Relaxed structures: In2Al2NP3

Biaxial strain was applied to In2Al2NP3 in the (001) plane. Positive strain is tensile. Indices refer to the conventional cell of the ordered crystal (Amm2). The atoms and the rest of the lattice relaxed, so that the only stress is the imposed one.

In2Al2NP3 (Amm2), relaxed in vdW-DF2 (VASP):
{"group": "Amm2", "cell": {"a": 3.995, "b": 7.791, "c": 11.161}, "sites": [["Al", "4e", 0.5, 0.216, 0.6131], ["In", "2a", 0, 0, 0.3903], ["In", "2a", 0, 0, 0.8798], ["N", "2b", 0.5, 0, 0.5201], ["P", "2b", 0.5, 0, 0.0182], ["P", "4d", 0, 0.2457, 0.7327]]}

In2Al2NP3 (Amm2), relaxed in HISS (our DFT code):
{"group": "Amm2", "cell": {"a": 3.867, "b": 7.596, "c": 10.7}, "sites": [["Al", "4e", 0.5, 0.2141, 0.612], ["In", "2a", 0, 0, 0.3911], ["In", "2a", 0, 0, 0.8808], ["N", "2b", 0.5, 0, 0.5136], ["P", "2b", 0.5, 0, 0.0195], ["P", "4d", 0, 0.2474, 0.7355]]}

In2Al2NP3 (Amm2), relaxed in PBEsol+D3(BJ) (SIESTA):
{"group": "Amm2", "cell": {"a": 3.863, "b": 7.62, "c": 10.62}, "sites": [["Al", "4e", 0.5, 0.2129, 0.6114], ["In", "2a", 0, 0, 0.3912], ["In", "2a", 0, 0, 0.8815], ["N", "2b", 0.5, 0, 0.5115], ["P", "2b", 0.5, 0, 0.024], ["P", "4d", 0, 0.2478, 0.7345]]}

In2Al2NP3 (Amm2), -1.5% biaxial strain in the (001) plane, relaxed in r2SCAN (our DFT code):
{"group": "Amm2", "cell": {"a": 3.832, "b": 7.521, "c": 10.976}, "sites": [["Al", "4e", 0.5, 0.2159, 0.6126], ["In", "2a", 0, 0, 0.394], ["In", "2a", 0, 0, 0.8775], ["N", "2b", 0.5, 0, 0.5159], ["P", "2b", 0.5, 0, 0.0173], ["P", "4d", 0, 0.2494, 0.2351]]}

In2Al2NP3 (Amm2), -1.5% biaxial strain in the (001) plane, relaxed in PBEsol (our DFT code):
{"group": "Amm2", "cell": {"a": 3.824, "b": 7.53, "c": 10.891}, "sites": [["Al", "4e", 0.5, 0.2143, 0.612], ["In", "2a", 0, 0, 0.3932], ["In", "2a", 0, 0, 0.8789], ["N", "2b", 0.5, 0, 0.5136], ["P", "2b", 0.5, 0, 0.0198], ["P", "4d", 0, 0.2499, 0.7352]]}

In2Al2NP3 (Amm2), -1.5% biaxial strain in the (001) plane, relaxed in HSE06 (our DFT code):
{"group": "Amm2", "cell": {"a": 3.834, "b": 7.52, "c": 10.912}, "sites": [["Al", "4e", 0.5, 0.2146, 0.6123], ["In", "2a", 0, 0, 0.392], ["In", "2a", 0, 0, 0.88], ["N", "2b", 0.5, 0, 0.5137], ["P", "2b", 0.5, 0, 0.019], ["P", "4d", 0, 0.2484, 0.7353]]}

In2Al2NP3 (Amm2), -1.5% biaxial strain in the (001) plane, relaxed in HISS (our DFT code):
{"group": "Amm2", "cell": {"a": 3.81, "b": 7.483, "c": 10.87}, "sites": [["Al", "4e", 0.5, 0.2152, 0.6124], ["In", "2a", 0, 0, 0.392], ["In", "2a", 0, 0, 0.8795], ["N", "2b", 0.5, 0, 0.5137], ["P", "2b", 0.5, 0, 0.018], ["P", "4d", 0, 0.2489, 0.736]]}

In2Al2NP3 (Amm2), -1.5% biaxial strain in the (001) plane, relaxed in PBEsol+D3(BJ) (SIESTA):
{"group": "Amm2", "cell": {"a": 3.805, "b": 7.505, "c": 10.829}, "sites": [["Al", "4e", 0.5, 0.2143, 0.612], ["In", "2a", 0, 0, 0.393], ["In", "2a", 0, 0, 0.8791], ["N", "2b", 0.5, 0, 0.5125], ["P", "2b", 0.5, 0, 0.0212], ["P", "4d", 0, 0.2497, 0.2351]]}

In2Al2NP3 (Amm2), -3% biaxial strain in the (001) plane, relaxed in r2SCAN (our DFT code):
{"group": "Amm2", "cell": {"a": 3.774, "b": 7.407, "c": 11.157}, "sites": [["Al", "4e", 0.5, 0.217, 0.6131], ["In", "2a", 0, 0, 0.3955], ["In", "2a", 0, 0, 0.8755], ["N", "2b", 0.5, 0, 0.5164], ["P", "2b", 0.5, 0, 0.0155], ["P", "4d", 0, 0.247, 0.2355]]}

In2Al2NP3 (Amm2), -3% biaxial strain in the (001) plane, relaxed in PBEsol (our DFT code):
{"group": "Amm2", "cell": {"a": 3.766, "b": 7.416, "c": 11.086}, "sites": [["Al", "4e", 0.5, 0.2156, 0.6126], ["In", "2a", 0, 0, 0.395], ["In", "2a", 0, 0, 0.8766], ["N", "2b", 0.5, 0, 0.5144], ["P", "2b", 0.5, 0, 0.0175], ["P", "4d", 0, 0.2475, 0.2357]]}

In2Al2NP3 (Amm2), -3% biaxial strain in the (001) plane, relaxed in HSE06 (our DFT code):
{"group": "Amm2", "cell": {"a": 3.775, "b": 7.406, "c": 11.122}, "sites": [["Al", "4e", 0.5, 0.2163, 0.6129], ["In", "2a", 0, 0, 0.3954], ["In", "2a", 0, 0, 0.8761], ["N", "2b", 0.5, 0, 0.5154], ["P", "2b", 0.5, 0, 0.0159], ["P", "4d", 0, 0.2473, 0.2357]]}

In2Al2NP3 (Amm2), -3% biaxial strain in the (001) plane, relaxed in HISS (our DFT code):
{"group": "Amm2", "cell": {"a": 3.752, "b": 7.369, "c": 11.047}, "sites": [["Al", "4e", 0.5, 0.2163, 0.6128], ["In", "2a", 0, 0, 0.3935], ["In", "2a", 0, 0, 0.8778], ["N", "2b", 0.5, 0, 0.5142], ["P", "2b", 0.5, 0, 0.0163], ["P", "4d", 0, 0.2491, 0.2362]]}

In2Al2NP3 (Amm2), -3% biaxial strain in the (001) plane, relaxed in PBEsol+D3(BJ) (SIESTA):
{"group": "Amm2", "cell": {"a": 3.748, "b": 7.391, "c": 11.031}, "sites": [["Al", "4e", 0.5, 0.2158, 0.6127], ["In", "2a", 0, 0, 0.395], ["In", "2a", 0, 0, 0.8764], ["N", "2b", 0.5, 0, 0.5137], ["P", "2b", 0.5, 0, 0.0183], ["P", "4d", 0, 0.2466, 0.2356]]}

In2Al2NP3 (Amm2), -4.5% biaxial strain in the (001) plane, relaxed in r2SCAN (our DFT code):
{"group": "Amm2", "cell": {"a": 3.716, "b": 7.292, "c": 11.33}, "sites": [["Al", "4e", 0.5, 0.2181, 0.6135], ["In", "2a", 0, 0, 0.3969], ["In", "2a", 0, 0, 0.8738], ["N", "2b", 0.5, 0, 0.5169], ["P", "2b", 0.5, 0, 0.0139], ["P", "4d", 0, 0.2447, 0.2358]]}

In2Al2NP3 (Amm2), -4.5% biaxial strain in the (001) plane, relaxed in PBEsol (our DFT code):
{"group": "Amm2", "cell": {"a": 3.708, "b": 7.301, "c": 11.291}, "sites": [["Al", "4e", 0.5, 0.2174, 0.6132], ["In", "2a", 0, 0, 0.3986], ["In", "2a", 0, 0, 0.8723], ["N", "2b", 0.5, 0, 0.5163], ["P", "2b", 0.5, 0, 0.0142], ["P", "4d", 0, 0.2423, 0.2361]]}

In2Al2NP3 (Amm2), -4.5% biaxial strain in the (001) plane, relaxed in vdW-DF2 (VASP):
{"group": "Amm2", "cell": {"a": 3.815, "b": 7.439, "c": 11.667}, "sites": [["Al", "4e", 0.5, 0.2199, 0.614], ["In", "2a", 0, 0, 0.396], ["In", "2a", 0, 0, 0.8742], ["N", "2b", 0.5, 0, 0.5214], ["P", "2b", 0.5, 0, 0.0133], ["P", "4d", 0, 0.2472, 0.2336]]}

In2Al2NP3 (Amm2), -4.5% biaxial strain in the (001) plane, relaxed in HSE06 (our DFT code):
{"group": "Amm2", "cell": {"a": 3.717, "b": 7.291, "c": 11.307}, "sites": [["Al", "4e", 0.5, 0.2176, 0.6134], ["In", "2a", 0, 0, 0.3981], ["In", "2a", 0, 0, 0.8729], ["N", "2b", 0.5, 0, 0.5165], ["P", "2b", 0.5, 0, 0.0135], ["P", "4d", 0, 0.2434, 0.236]]}

In2Al2NP3 (Amm2), -4.5% biaxial strain in the (001) plane, relaxed in HISS (our DFT code):
{"group": "Amm2", "cell": {"a": 3.694, "b": 7.255, "c": 11.221}, "sites": [["Al", "4e", 0.5, 0.2175, 0.6133], ["In", "2a", 0, 0, 0.3955], ["In", "2a", 0, 0, 0.8755], ["N", "2b", 0.5, 0, 0.515], ["P", "2b", 0.5, 0, 0.0143], ["P", "4d", 0, 0.2462, 0.2366]]}

In2Al2NP3 (Amm2), -4.5% biaxial strain in the (001) plane, relaxed in PBEsol+D3(BJ) (SIESTA):
{"group": "Amm2", "cell": {"a": 3.69, "b": 7.277, "c": 11.24}, "sites": [["Al", "4e", 0.5, 0.218, 0.6134], ["In", "2a", 0, 0, 0.3991], ["In", "2a", 0, 0, 0.8715], ["N", "2b", 0.5, 0, 0.5162], ["P", "2b", 0.5, 0, 0.0143], ["P", "4d", 0, 0.2406, 0.236]]}

In2Al2NP3 (Amm2), -4.5% biaxial strain in the (001) plane, other dimensions held, relaxed in r2SCAN (our DFT code):
{"group": "Amm2", "cell": {"a": 3.716, "b": 7.292, "c": 10.789}, "sites": [["Al", "4e", 0.5, 0.2157, 0.6126], ["In", "2a", 0, 0, 0.3959], ["In", "2a", 0, 0, 0.8765], ["N", "2b", 0.5, 0, 0.5141], ["P", "2b", 0.5, 0, 0.0185], ["P", "4d", 0, 0.2459, 0.2349]]}

In2Al2NP3 (Amm2), -4.5% biaxial strain in the (001) plane, other dimensions held, relaxed in PBEsol (our DFT code):
{"group": "Amm2", "cell": {"a": 3.708, "b": 7.301, "c": 10.687}, "sites": [["Al", "4e", 0.5, 0.2132, 0.6119], ["In", "2a", 0, 0, 0.3942], ["In", "2a", 0, 0, 0.8789], ["N", "2b", 0.5, 0, 0.5109], ["P", "2b", 0.5, 0, 0.0223], ["P", "4d", 0, 0.2476, 0.2349]]}

In2Al2NP3 (Amm2), -4.5% biaxial strain in the (001) plane, other dimensions held, relaxed in HSE06 (our DFT code):
{"group": "Amm2", "cell": {"a": 3.717, "b": 7.291, "c": 10.734}, "sites": [["Al", "4e", 0.5, 0.2138, 0.6123], ["In", "2a", 0, 0, 0.3932], ["In", "2a", 0, 0, 0.88], ["N", "2b", 0.5, 0, 0.5113], ["P", "2b", 0.5, 0, 0.0211], ["P", "4d", 0, 0.2493, 0.2349]]}

In2Al2NP3 (Amm2), -4.5% biaxial strain in the (001) plane, other dimensions held, relaxed in HISS (our DFT code):
{"group": "Amm2", "cell": {"a": 3.694, "b": 7.255, "c": 10.701}, "sites": [["Al", "4e", 0.5, 0.2146, 0.6124], ["In", "2a", 0, 0, 0.3935], ["In", "2a", 0, 0, 0.8792], ["N", "2b", 0.5, 0, 0.5117], ["P", "2b", 0.5, 0, 0.0198], ["P", "4d", 0, 0.2487, 0.2356]]}

In2Al2NP3 (Amm2), -4.5% biaxial strain in the (001) plane, other dimensions held, relaxed in PBEsol+D3(BJ) (SIESTA):
{"group": "Amm2", "cell": {"a": 3.69, "b": 7.277, "c": 10.62}, "sites": [["Al", "4e", 0.5, 0.2125, 0.6118], ["In", "2a", 0, 0, 0.3936], ["In", "2a", 0, 0, 0.8796], ["N", "2b", 0.5, 0, 0.5097], ["P", "2b", 0.5, 0, 0.0242], ["P", "4d", 0, 0.2476, 0.2347]]}
